Hg2GaAl (C2/m)

This crystal was built from Zn2GaAl (C2/m) by replacing Zn by Hg.

How was it computed?
Structure relaxed by r2SCAN in our DFT code. Relaxed separately: the hybrid HSE06 (our DFT code) and PBEsol (our DFT code).

Computing times, on virtual CPUs of a shared AMD EPYC server
Method | k-points | One run
r2SCAN (our DFT code) | 13×13×7 | 2 min on 1 CPU
r2SCAN (GPAW) | 13×13×7 | not given
PBEsol (our DFT code) | 13×13×7 | 68 s on 1 CPU
rMS-RPBEl (VASP) | 13×13×7 | not given
r2SCAN+SOC (our DFT code) | 13×13×7 | 1.9 min on 2 CPUs
HSE03 (our DFT code) | 11×11×6 | 60 s on 6 CPUs
HSE06 (our DFT code) | 11×11×6 | 53 s on 6 CPUs
One run is the wall time to compute the 4-atom cell from scratch, at fixed geometry with those k-points, plus any analysis of its bands, orbitals and charges, which differs between methods.

The cell's proportions changed by 35% as it relaxed. A machine-learned potential finds that this structure, once disturbed, distorts and gains at least 21 meV per atom. HSE06 tends to make a metal's bands too wide and its moments too large, so a GGA is often nearer to measurement. The density of states is a broadened average over interpolated bands, and can be 20% or more from the value at the Fermi level itself.

Where are the atoms?
Monoclinic, C2/m (No. 12), with a = 8.451 Å, b = 3.446 Å, c = 5.846 Å, β = 103.7°
Al 2d (0, 1/2, 1/2)
Hg 4i (0.248, 0, 0.745)
Ga 2a (0, 0, 0)

What is known of its stability?
At 0 K, r2SCAN finds no imaginary vibration at the zone centre. In r2SCAN it is unstable against its elements.

What does the calculation predict?
Formation energy (eV/atom): r2SCAN gives 0.156, HSE06 gives 0.106, PBEsol gives 0.043
Volume per atom (Å³): r2SCAN gives 20.68, HSE06 gives 20.83, PBEsol gives 20.07
Bulk modulus (GPa): HSE06 gives 49, PBEsol gives 59
Density of states at E_F (states/eV per atom): r2SCAN gives 0.37, HSE06 gives 0.34, PBEsol gives 0.38
Shear modulus (GPa): HSE06 gives 14, PBEsol gives 16
Debye temperature from elasticity (K): HSE06 gives 143, PBEsol gives 155

It has no band gap in r2SCAN. It has none in HSE03 or HSE06 either. Local-orbital LDA in the program SIESTA disagrees on the formation energy, giving −0.125 eV/atom. The machine-learned potential PET-OMat-S has no result, as it relaxes the parent to another structure.